Relaxed structures: CoPdCu2N

Biaxial strain was applied to CoPdCu2N in the (001) plane. Positive strain is tensile. The atoms and the rest of the lattice relaxed, so that the only stress is the imposed one.

CoPdCu2N (P4/mmm), spin-polarized, relaxed in AM05 (VASP):
{"group": "P4/mmm", "cell": {"a": 3.878, "c": 3.632}, "sites": [["Co", "1a", 0, 0, 0], ["Cu", "2e", 0, 0.5, 0.5], ["N", "1b", 0, 0, 0.5], ["Pd", "1c", 0.5, 0.5, 0]]}

CoPdCu2N (P4/mmm), spin-polarized, relaxed in SCAN+rVV10 (VASP):
{"group": "P4/mmm", "cell": {"a": 3.871, "c": 3.675}, "sites": [["Co", "1a", 0, 0, 0], ["Cu", "2e", 0, 0.5, 0.5], ["N", "1b", 0, 0, 0.5], ["Pd", "1c", 0.5, 0.5, 0]]}

CoPdCu2N (P4/mmm), -1.5% biaxial strain in the (001) plane, spin-polarized, relaxed in r2SCAN (our DFT code) (doubtful: the cells may be in different spin or electronic states, so their differences needn't come from the stated change):
{"group": "P4/mmm", "cell": {"a": 3.854, "c": 3.759}, "sites": [["Co", "1a", 0, 0, 0], ["Cu", "2e", 0, 0.5, 0.5], ["N", "1b", 0, 0, 0.5], ["Pd", "1c", 0.5, 0.5, 0]]}

CoPdCu2N (P4/mmm), -1.5% biaxial strain in the (001) plane, spin-polarized, relaxed in PBEsol (our DFT code):
{"group": "P4/mmm", "cell": {"a": 3.821, "c": 3.682}, "sites": [["Co", "1a", 0, 0, 0], ["Cu", "2e", 0, 0.5, 0.5], ["N", "1b", 0, 0, 0.5], ["Pd", "1c", 0.5, 0.5, 0]]}

CoPdCu2N (P4/mmm), -1.5% biaxial strain in the (001) plane, spin-polarized, relaxed in AM05 (VASP):
{"group": "P4/mmm", "cell": {"a": 3.82, "c": 3.675}, "sites": [["Co", "1a", 0, 0, 0], ["Cu", "2e", 0, 0.5, 0.5], ["N", "1b", 0, 0, 0.5], ["Pd", "1c", 0.5, 0.5, 0]]}

CoPdCu2N (P4/mmm), -3% biaxial strain in the (001) plane, spin-polarized, relaxed in r2SCAN (our DFT code) (doubtful: the cells may be in different spin or electronic states, so their differences needn't come from the stated change):
{"group": "P4/mmm", "cell": {"a": 3.795, "c": 3.805}, "sites": [["Co", "1a", 0, 0, 0], ["Cu", "2e", 0, 0.5, 0.5], ["N", "1b", 0, 0, 0.5], ["Pd", "1c", 0.5, 0.5, 0]]}

CoPdCu2N (P4/mmm), -3% biaxial strain in the (001) plane, spin-polarized, relaxed in PBEsol (our DFT code):
{"group": "P4/mmm", "cell": {"a": 3.762, "c": 3.727}, "sites": [["Co", "1a", 0, 0, 0], ["Cu", "2e", 0, 0.5, 0.5], ["N", "1b", 0, 0, 0.5], ["Pd", "1c", 0.5, 0.5, 0]]}

CoPdCu2N (P4/mmm), -3% biaxial strain in the (001) plane, spin-polarized, relaxed in AM05 (VASP):
{"group": "P4/mmm", "cell": {"a": 3.762, "c": 3.72}, "sites": [["Co", "1a", 0, 0, 0], ["Cu", "2e", 0, 0.5, 0.5], ["N", "1b", 0, 0, 0.5], ["Pd", "1c", 0.5, 0.5, 0]]}

CoPdCu2N (P4/mmm), -3% biaxial strain in the (001) plane, spin-polarized, relaxed in SCAN+rVV10 (VASP):
{"group": "P4/mmm", "cell": {"a": 3.755, "c": 3.755}, "sites": [["Co", "1a", 0, 0, 0], ["Cu", "2e", 0, 0.5, 0.5], ["N", "1b", 0, 0, 0.5], ["Pd", "1c", 0.5, 0.5, 0]]}

CoPdCu2N (P4/mmm), -4.5% biaxial strain in the (001) plane, spin-polarized, relaxed in r2SCAN (our DFT code) (doubtful):
{"group": "P4/mmm", "cell": {"a": 3.737, "c": 3.858}, "sites": [["Co", "1a", 0, 0, 0], ["Cu", "2e", 0, 0.5, 0.5], ["N", "1b", 0, 0, 0.5], ["Pd", "1c", 0.5, 0.5, 0]]}

CoPdCu2N (P4/mmm), -4.5% biaxial strain in the (001) plane, spin-polarized, relaxed in PBEsol (our DFT code):
{"group": "P4/mmm", "cell": {"a": 3.704, "c": 3.777}, "sites": [["Co", "1a", 0, 0, 0], ["Cu", "2e", 0, 0.5, 0.5], ["N", "1b", 0, 0, 0.5], ["Pd", "1c", 0.5, 0.5, 0]]}

CoPdCu2N (P4/mmm), -4.5% biaxial strain in the (001) plane, spin-polarized, relaxed in AM05 (VASP):
{"group": "P4/mmm", "cell": {"a": 3.704, "c": 3.768}, "sites": [["Co", "1a", 0, 0, 0], ["Cu", "2e", 0, 0.5, 0.5], ["N", "1b", 0, 0, 0.5], ["Pd", "1c", 0.5, 0.5, 0]]}

CoPdCu2N (P4/mmm), -4.5% biaxial strain in the (001) plane, other dimensions held, spin-polarized, relaxed in r2SCAN (our DFT code) (doubtful: the cells may be in different spin or electronic states, so their differences needn't come from the stated change):
{"group": "P4/mmm", "cell": {"a": 3.737, "c": 3.686}, "sites": [["Co", "1a", 0, 0, 0], ["Cu", "2e", 0, 0.5, 0.5], ["N", "1b", 0, 0, 0.5], ["Pd", "1c", 0.5, 0.5, 0]]}

CoPdCu2N (P4/mmm), -4.5% biaxial strain in the (001) plane, other dimensions held, spin-polarized, relaxed in PBEsol (our DFT code):
{"group": "P4/mmm", "cell": {"a": 3.704, "c": 3.638}, "sites": [["Co", "1a", 0, 0, 0], ["Cu", "2e", 0, 0.5, 0.5], ["N", "1b", 0, 0, 0.5], ["Pd", "1c", 0.5, 0.5, 0]]}

CoPdCu2N (P4/mmm), -4.5% biaxial strain in the (001) plane, other dimensions held, spin-polarized, relaxed in AM05 (VASP):
{"group": "P4/mmm", "cell": {"a": 3.704, "c": 3.632}, "sites": [["Co", "1a", 0, 0, 0], ["Cu", "2e", 0, 0.5, 0.5], ["N", "1b", 0, 0, 0.5], ["Pd", "1c", 0.5, 0.5, 0]]}

CoPdCu2N (P4/mmm), -4.5% biaxial strain in the (001) plane, other dimensions held, spin-polarized, relaxed in SCAN+rVV10 (VASP):
{"group": "P4/mmm", "cell": {"a": 3.696, "c": 3.675}, "sites": [["Co", "1a", 0, 0, 0], ["Cu", "2e", 0, 0.5, 0.5], ["N", "1b", 0, 0, 0.5], ["Pd", "1c", 0.5, 0.5, 0]]}
